Relaxed structures: La2Pt4CuSi3

One point defect at a time was put into La2Pt4CuSi3: Si vacancy (5-fold site); La vacancy. The perfect cell has 40 atoms. Its lattice was held, and the atoms relaxed.

La2Pt4CuSi3 (C222), relaxed in PBEsol:
{"group": "C222", "cell": {"a": 5.944, "b": 6.097, "c": 9.875}, "sites": [["Cu", "2c", 0, 0.5, 0.5], ["La", "4k", 0.25, 0.25, 0.2599], ["Pt", "2a", 0, 0, 0], ["Pt", "2b", 0, 0.5, 0], ["Pt", "4k", 0.25, 0.25, 0.6298], ["Si", "2d", 0, 0, 0.5], ["Si", "4k", 0.25, 0.25, 0.8708]]}

A neutral Si vacancy (5-fold site) in La2Pt4CuSi3 (C222), 40-atom cell, relaxed in PBEsol:
39
Lattice="8.5146 -0.1083 0 0.1083 -8.5146 0 -4.2031 -4.2031 -9.8752" pbc="T T T"
Pt 4.366 -8.534 -9.866
Pt 0.123 -8.644 -9.795
Pt 2.338 -6.431 -9.793
Si -2.08 -4.221 -8.822
Si 2.247 -8.553 -8.615
Si -2.032 -8.5 -8.56
Si 2.174 -4.254 -8.599
La 0.113 -10.682 -7.422
La 4.377 -6.418 -7.431
La 4.389 -10.698 -7.254
La 0.094 -6.393 -7.272
Pt -2.07 -4.245 -6.389
Pt -2.021 -8.47 -6.182
Pt 2.226 -8.521 -6.246
Pt 2.172 -4.292 -6.224
Cu 2.072 -10.658 -4.972
Si 4.343 -4.455 -4.964
Cu -1.906 -2.165 -4.99
Si 0.113 -8.585 -4.921
Si 4.345 -8.421 -4.946
Cu 2.33 -6.41 -4.913
Cu 6.336 -6.397 -4.929
Si 0.011 -4.176 -4.931
Pt 4.29 -2.185 -4.054
Pt 0.066 -6.368 -3.802
Pt 4.341 -6.436 -3.425
Pt 0.021 -2.128 -3.434
La 6.439 -8.669 -2.572
La 2.246 -4.201 -2.569
La 2.258 -8.575 -2.527
La 6.378 -4.237 -2.493
Si 0.01 -6.313 -1.439
Si 4.247 -6.605 -1.067
Si 0.186 -2.025 -1.074
Pt 8.521 -8.429 -0.025
Pt 6.447 -6.437 -0.013
Pt 2.023 -6.305 -0.039
Pt 2.414 -2.285 -0.032
Pt 4.353 -0.351 -0.042

A neutral Si vacancy (5-fold site) in La2Pt4CuSi3 (C222), 40-atom cell, relaxed in r2SCAN (doubtful):
39
Lattice="8.5975 -0.0005 0 0.0005 -8.5975 0 -4.2985 -4.2985 -9.8983" pbc="T T T"
Pt -0.07 -8.897 -9.766
Pt 2.45 -6.374 -9.765
Si -2.146 -4.293 -8.828
Si 2.087 -8.531 -8.731
Si -2.178 -8.612 -8.595
Si 2.135 -4.236 -8.637
La -0.018 -10.792 -7.401
La 4.345 -6.428 -7.404
La 4.282 -10.738 -7.303
La 0.022 -6.457 -7.314
Pt -2.155 -4.307 -6.384
Pt 2.138 -8.573 -6.302
Pt -2.155 -8.577 -6.188
Pt 2.134 -4.293 -6.224
Cu 1.994 -10.704 -4.99
Si 4.27 -8.483 -4.964
Si 4.325 -4.434 -4.962
Cu -1.973 -2.208 -4.995
Si 0.012 -8.643 -4.939
Cu 2.238 -6.455 -4.934
Cu 6.355 -6.369 -4.928
Si -0.053 -4.245 -4.927
Pt 4.311 -2.165 -4.049
Pt -0.013 -6.433 -3.772
Pt 4.301 -6.464 -3.488
Pt 0.005 -2.154 -3.496
La 6.409 -8.666 -2.56
La 2.211 -4.244 -2.562
La 2.189 -8.651 -2.535
La 6.349 -4.156 -2.459
Si -0.082 -6.363 -1.403
Si 4.214 -6.66 -1.111
Si 0.2 -2.046 -1.125
Pt 8.533 -8.388 -0.028
Pt 1.941 -6.378 -0.04
Pt 6.43 -6.401 -0.037
Pt 0.004 -4.247 -0.003
Pt 2.379 -2.267 -0.017
Pt 4.366 -0.303 -0.017

A neutral La vacancy in La2Pt4CuSi3 (C222), 40-atom cell, relaxed in PBEsol:
39
Lattice="8.5146 -0.1083 0 0.1083 -8.5146 0 -4.2031 -4.2031 -9.8752" pbc="T T T"
Pt 2.312 -10.693 -9.865
Pt -2.041 -10.594 -9.865
Pt 2.257 -6.442 -9.87
Pt -2.095 -6.33 -9.87
Pt 0.106 -8.527 -9.844
Pt 0.057 -4.245 -9.844
Si 2.245 -8.566 -8.596
Si -2.037 -8.482 -8.595
Si 2.199 -4.29 -8.595
Si -2.083 -4.205 -8.596
La 0.135 -10.643 -7.3
La 0.081 -6.386 -7.322
La 4.339 -6.44 -7.293
Pt -2.027 -8.487 -6.233
Pt 2.233 -8.53 -6.224
Pt 2.189 -4.285 -6.233
Pt -2.071 -4.242 -6.224
Cu 2.341 -10.667 -4.983
Cu 6.445 -10.727 -4.983
Si 4.364 -8.63 -4.983
Si 4.313 -4.25 -4.983
Si 0.102 -8.497 -4.942
Cu 6.447 -6.477 -4.937
Cu 2.23 -6.403 -4.937
Si 0.061 -4.275 -4.942
Pt 0.081 -6.386 -3.653
Pt 0.027 -2.129 -3.723
Pt 4.339 -6.44 -3.615
Pt 4.284 -2.183 -3.585
La 6.475 -8.613 -2.569
La 2.257 -8.549 -2.571
La 2.202 -4.268 -2.569
La 6.421 -4.331 -2.571
Si 0.081 -6.386 -1.279
Si 0.027 -2.129 -1.309
Si 4.339 -6.44 -1.224
Si 4.284 -2.183 -1.208
Pt 0.111 -8.51 -0.003
Pt 8.566 -4.37 -0.003
